Relaxed structures: RbLaS2

In RbLaS2, every La atom was replaced by Sc, Y or Lu. Each began in the structure of RbLaS2, and the atoms and the lattice relaxed within its symmetry.

RbLaS2 (R-3m), relaxed in optB88-vdW (SIESTA):
{"group": "R-3m", "cell": {"a": 4.319, "c": 22.868}, "sites": [["La", "3b", 0, 0, 0.5], ["Rb", "3a", 0, 0, 0], ["S", "6c", 0, 0, 0.2342]]}

RbScS2 (R-3m), relaxed in optB88-vdW (SIESTA):
{"group": "R-3m", "cell": {"a": 3.853, "c": 22.706}, "sites": [["Rb", "3a", 0, 0, 0], ["S", "6c", 0, 0, 0.2283], ["Sc", "3b", 0, 0, 0.5]]}

RbYS2 (R-3m), relaxed in LDA (GPAW):
{"group": "R-3m", "cell": {"a": 3.972, "c": 22.351}, "sites": [["Rb", "3a", 0, 0, 0], ["S", "6c", 0, 0, 0.2318], ["Y", "3b", 0, 0, 0.5]]}

RbYS2 (R-3m), relaxed in optB88-vdW (SIESTA):
{"group": "R-3m", "cell": {"a": 4.061, "c": 22.885}, "sites": [["Rb", "3a", 0, 0, 0], ["S", "6c", 0, 0, 0.2314], ["Y", "3b", 0, 0, 0.5]]}

RbLuS2 (R-3m), relaxed in LDA (GPAW):
{"group": "R-3m", "cell": {"a": 3.884, "c": 22.33}, "sites": [["Lu", "3b", 0, 0, 0.5], ["Rb", "3a", 0, 0, 0], ["S", "6c", 0, 0, 0.2308]]}

RbLuS2 (R-3m), relaxed in optB88-vdW (SIESTA):
{"group": "R-3m", "cell": {"a": 3.987, "c": 22.853}, "sites": [["Lu", "3b", 0, 0, 0.5], ["Rb", "3a", 0, 0, 0], ["S", "6c", 0, 0, 0.2305]]}

RbLuS2 (R-3m), held on the lattice of RbLaS2, relaxed in PBEsol (VASP):
{"group": "R-3m", "cell": {"a": 4.266, "c": 22.635}, "sites": [["Lu", "3b", 0, 0, 0.5], ["Rb", "3a", 0, 0, 0], ["S", "6c", 0, 0, 0.2261]]}

RbLuS2 (R-3m), held on the lattice of RbLaS2, relaxed in LDA (GPAW):
{"group": "R-3m", "cell": {"a": 4.23, "c": 22.259}, "sites": [["Lu", "3b", 0, 0, 0.5], ["Rb", "3a", 0, 0, 0], ["S", "6c", 0, 0, 0.2264]]}

RbLuS2 (R-3m), held on the lattice of RbLaS2, relaxed in optB88-vdW (SIESTA):
{"group": "R-3m", "cell": {"a": 4.319, "c": 22.869}, "sites": [["Lu", "3b", 0, 0, 0.5], ["Rb", "3a", 0, 0, 0], ["S", "6c", 0, 0, 0.2268]]}
